Relaxed structures: HfFeGe

Films of HfFeGe were cut with (001) or (100) faces. Each has the bulk's composition, and bare surfaces. Indices refer to the conventional cell of the ordered crystal (P4/nmm). The in-plane lattice was held at the bulk's, and all atoms relaxed.

HfFeGe (P4/nmm), relaxed in PBEsol (our DFT code):
{"group": "P4/nmm", "origin": 2, "cell": {"a": 3.839, "c": 6.213}, "sites": [["Fe", "2a", 0.25, 0.75, 0], ["Ge", "2c", 0.25, 0.25, 0.231], ["Hf", "2c", 0.25, 0.25, 0.694]]}

The (001) surface of HfFeGe (P4/nmm), 12.4 Å film, relaxed in PBEsol (our DFT code):
12
Lattice="3.8371 0 0 0 3.8371 0 0 0 23.0293" pbc="T T F"
Hf 0 1.919 6.66
Ge 1.919 0 6.922
Fe 0 0 8.389
Fe 1.919 1.919 8.389
Ge 0 1.919 9.851
Hf 1.919 0 10.316
Hf 0 1.919 12.713
Ge 1.919 0 13.178
Fe 0 0 14.64
Fe 1.919 1.919 14.64
Ge 0 1.919 16.108
Hf 1.919 0 16.369

The (100) surface of HfFeGe (P4/nmm), 9.6 Å film, spin-polarized, relaxed in PBEsol (our DFT code):
15
Lattice="3.8371 0 0 0 6.2181 0 0 0 20.6742" pbc="T T F"
Ge 1.919 4.828 6.39
Fe 0 0.019 6.538
Hf 1.919 1.851 6.611
Fe 1.919 0.012 8.398
Hf 0 4.292 8.388
Ge 0 1.443 8.465
Hf 1.919 1.929 10.337
Ge 1.919 4.762 10.337
Fe 0 6.195 10.337
Ge 0 1.443 12.209
Fe 1.919 0.012 12.276
Hf 0 4.292 12.286
Fe 0 0.019 14.136
Hf 1.919 1.851 14.063
Ge 1.919 4.828 14.284

The (100) surface of HfFeGe (P4/nmm), 9.6 Å film, spin-polarized, relaxed in r2SCAN (VASP) (doubtful):
15
Lattice="3.9068 0 0 0 6.1371 0 0 0 20.6742" pbc="T T F"
Fe 0 0.027 6.409
Ge 1.953 4.696 6.392
Hf 1.953 1.95 6.615
Ge 0 1.493 8.427
Hf 0 4.173 8.377
Fe 1.953 0.001 8.506
Hf 1.953 1.955 10.337
Ge 1.953 4.56 10.337
Fe 0 6.09 10.337
Fe 1.953 0.001 12.168
Ge 0 1.493 12.247
Hf 0 4.173 12.298
Hf 1.953 1.95 14.06
Fe 0 0.027 14.265
Ge 1.953 4.696 14.282
